Relaxed structures: Co2FeSi

A uniaxial stress strained Co2FeSi along [001]. Positive strain is tensile. The atoms and the rest of the lattice relaxed, so that the only stress is the imposed one.

Co2FeSi (Fm-3m), spin-polarized, relaxed in OFR2 (VASP):
{"group": "Fm-3m", "cell": {"a": 5.561}, "sites": [["Co", "8c", 0.25, 0.25, 0.25], ["Fe", "4a", 0, 0, 0], ["Si", "4b", 0, 0, 0.5]]}

Co2FeSi (Fm-3m), -1.2% uniaxial strain along [001], spin-polarized, relaxed in r2SCAN (our DFT code):
{"group": "I4/mmm", "cell": {"a": 3.976, "c": 5.533}, "sites": [["Co", "4d", 0, 0.5, 0.25], ["Fe", "2a", 0, 0, 0], ["Si", "2b", 0, 0, 0.5]]}

Co2FeSi (Fm-3m), -1.2% uniaxial strain along [001], spin-polarized, relaxed in PBEsol (our DFT code):
{"group": "I4/mmm", "cell": {"a": 3.943, "c": 5.483}, "sites": [["Co", "4d", 0, 0.5, 0.25], ["Fe", "2a", 0, 0, 0], ["Si", "2b", 0, 0, 0.5]]}

Co2FeSi (Fm-3m), -1.2% uniaxial strain along [001], spin-polarized, relaxed in LDA (VASP):
{"group": "I4/mmm", "cell": {"a": 3.903, "c": 5.422}, "sites": [["Co", "4d", 0, 0.5, 0.25], ["Fe", "2a", 0, 0, 0], ["Si", "2b", 0, 0, 0.5]]}

Co2FeSi (Fm-3m), -1.2% uniaxial strain along [001], spin-polarized, relaxed in OFR2 (VASP):
{"group": "I4/mmm", "cell": {"a": 3.949, "c": 5.494}, "sites": [["Co", "4d", 0, 0.5, 0.25], ["Fe", "2a", 0, 0, 0], ["Si", "2b", 0, 0, 0.5]]}

Co2FeSi (Fm-3m), -1.2% uniaxial strain along [001], spin-polarized, relaxed in HSE06 (our DFT code):
{"group": "I4/mmm", "cell": {"a": 3.985, "c": 5.548}, "sites": [["Co", "4d", 0, 0.5, 0.25], ["Fe", "2a", 0, 0, 0], ["Si", "2b", 0, 0, 0.5]]}

Co2FeSi (Fm-3m), -1.2% uniaxial strain along [001], spin-polarized, relaxed in HSEsol (our DFT code):
{"group": "I4/mmm", "cell": {"a": 3.949, "c": 5.497}, "sites": [["Co", "4d", 0, 0.5, 0.25], ["Fe", "2a", 0, 0, 0], ["Si", "2b", 0, 0, 0.5]]}

Co2FeSi (Fm-3m), -2.4% uniaxial strain along [001], spin-polarized, relaxed in r2SCAN (our DFT code):
{"group": "I4/mmm", "cell": {"a": 3.992, "c": 5.466}, "sites": [["Co", "4d", 0, 0.5, 0.25], ["Fe", "2a", 0, 0, 0], ["Si", "2b", 0, 0, 0.5]]}

Co2FeSi (Fm-3m), -2.4% uniaxial strain along [001], spin-polarized, relaxed in PBEsol (our DFT code):
{"group": "I4/mmm", "cell": {"a": 3.961, "c": 5.417}, "sites": [["Co", "4d", 0, 0.5, 0.25], ["Fe", "2a", 0, 0, 0], ["Si", "2b", 0, 0, 0.5]]}

Co2FeSi (Fm-3m), -2.4% uniaxial strain along [001], spin-polarized, relaxed in LDA (VASP):
{"group": "I4/mmm", "cell": {"a": 3.923, "c": 5.356}, "sites": [["Co", "4d", 0, 0.5, 0.25], ["Fe", "2a", 0, 0, 0], ["Si", "2b", 0, 0, 0.5]]}

Co2FeSi (Fm-3m), -2.4% uniaxial strain along [001], spin-polarized, relaxed in OFR2 (VASP):
{"group": "I4/mmm", "cell": {"a": 3.967, "c": 5.428}, "sites": [["Co", "4d", 0, 0.5, 0.25], ["Fe", "2a", 0, 0, 0], ["Si", "2b", 0, 0, 0.5]]}

Co2FeSi (Fm-3m), -2.4% uniaxial strain along [001], spin-polarized, relaxed in HSE06 (our DFT code):
{"group": "I4/mmm", "cell": {"a": 4.002, "c": 5.481}, "sites": [["Co", "4d", 0, 0.5, 0.25], ["Fe", "2a", 0, 0, 0], ["Si", "2b", 0, 0, 0.5]]}

Co2FeSi (Fm-3m), -2.4% uniaxial strain along [001], spin-polarized, relaxed in HSEsol (our DFT code):
{"group": "I4/mmm", "cell": {"a": 3.965, "c": 5.431}, "sites": [["Co", "4d", 0, 0.5, 0.25], ["Fe", "2a", 0, 0, 0], ["Si", "2b", 0, 0, 0.5]]}

Co2FeSi (Fm-3m), -3.6% uniaxial strain along [001], spin-polarized, relaxed in r2SCAN (our DFT code):
{"group": "I4/mmm", "cell": {"a": 4.008, "c": 5.398}, "sites": [["Co", "4d", 0, 0.5, 0.25], ["Fe", "2a", 0, 0, 0], ["Si", "2b", 0, 0, 0.5]]}

Co2FeSi (Fm-3m), -3.6% uniaxial strain along [001], spin-polarized, relaxed in PBEsol (our DFT code):
{"group": "I4/mmm", "cell": {"a": 3.98, "c": 5.35}, "sites": [["Co", "4d", 0, 0.5, 0.25], ["Fe", "2a", 0, 0, 0], ["Si", "2b", 0, 0, 0.5]]}

Co2FeSi (Fm-3m), -3.6% uniaxial strain along [001], spin-polarized, relaxed in LDA (VASP):
{"group": "I4/mmm", "cell": {"a": 3.943, "c": 5.29}, "sites": [["Co", "4d", 0, 0.5, 0.25], ["Fe", "2a", 0, 0, 0], ["Si", "2b", 0, 0, 0.5]]}

Co2FeSi (Fm-3m), -3.6% uniaxial strain along [001], spin-polarized, relaxed in OFR2 (VASP):
{"group": "I4/mmm", "cell": {"a": 3.984, "c": 5.361}, "sites": [["Co", "4d", 0, 0.5, 0.25], ["Fe", "2a", 0, 0, 0], ["Si", "2b", 0, 0, 0.5]]}

Co2FeSi (Fm-3m), -3.6% uniaxial strain along [001], spin-polarized, relaxed in HSE06 (our DFT code):
{"group": "I4/mmm", "cell": {"a": 4.019, "c": 5.413}, "sites": [["Co", "4d", 0, 0.5, 0.25], ["Fe", "2a", 0, 0, 0], ["Si", "2b", 0, 0, 0.5]]}

Co2FeSi (Fm-3m), -3.6% uniaxial strain along [001], spin-polarized, relaxed in HSEsol (our DFT code):
{"group": "I4/mmm", "cell": {"a": 3.983, "c": 5.364}, "sites": [["Co", "4d", 0, 0.5, 0.25], ["Fe", "2a", 0, 0, 0], ["Si", "2b", 0, 0, 0.5]]}

Co2FeSi (Fm-3m), -3.6% uniaxial strain along [001], other dimensions held, spin-polarized, relaxed in r2SCAN (our DFT code):
{"group": "I4/mmm", "cell": {"a": 3.96, "c": 5.398}, "sites": [["Co", "4d", 0, 0.5, 0.25], ["Fe", "2a", 0, 0, 0], ["Si", "2b", 0, 0, 0.5]]}

Co2FeSi (Fm-3m), -3.6% uniaxial strain along [001], other dimensions held, spin-polarized, relaxed in PBEsol (our DFT code):
{"group": "I4/mmm", "cell": {"a": 3.924, "c": 5.35}, "sites": [["Co", "4d", 0, 0.5, 0.25], ["Fe", "2a", 0, 0, 0], ["Si", "2b", 0, 0, 0.5]]}

Co2FeSi (Fm-3m), -3.6% uniaxial strain along [001], other dimensions held, spin-polarized, relaxed in LDA (VASP):
{"group": "I4/mmm", "cell": {"a": 3.88, "c": 5.29}, "sites": [["Co", "4d", 0, 0.5, 0.25], ["Fe", "2a", 0, 0, 0], ["Si", "2b", 0, 0, 0.5]]}

Co2FeSi (Fm-3m), -3.6% uniaxial strain along [001], other dimensions held, spin-polarized, relaxed in OFR2 (VASP):
{"group": "I4/mmm", "cell": {"a": 3.932, "c": 5.361}, "sites": [["Co", "4d", 0, 0.5, 0.25], ["Fe", "2a", 0, 0, 0], ["Si", "2b", 0, 0, 0.5]]}

Co2FeSi (Fm-3m), -3.6% uniaxial strain along [001], other dimensions held, spin-polarized, relaxed in HSE06 (our DFT code):
{"group": "I4/mmm", "cell": {"a": 3.971, "c": 5.413}, "sites": [["Co", "4d", 0, 0.5, 0.25], ["Fe", "2a", 0, 0, 0], ["Si", "2b", 0, 0, 0.5]]}

Co2FeSi (Fm-3m), -3.6% uniaxial strain along [001], other dimensions held, spin-polarized, relaxed in HSEsol (our DFT code):
{"group": "I4/mmm", "cell": {"a": 3.934, "c": 5.364}, "sites": [["Co", "4d", 0, 0.5, 0.25], ["Fe", "2a", 0, 0, 0], ["Si", "2b", 0, 0, 0.5]]}
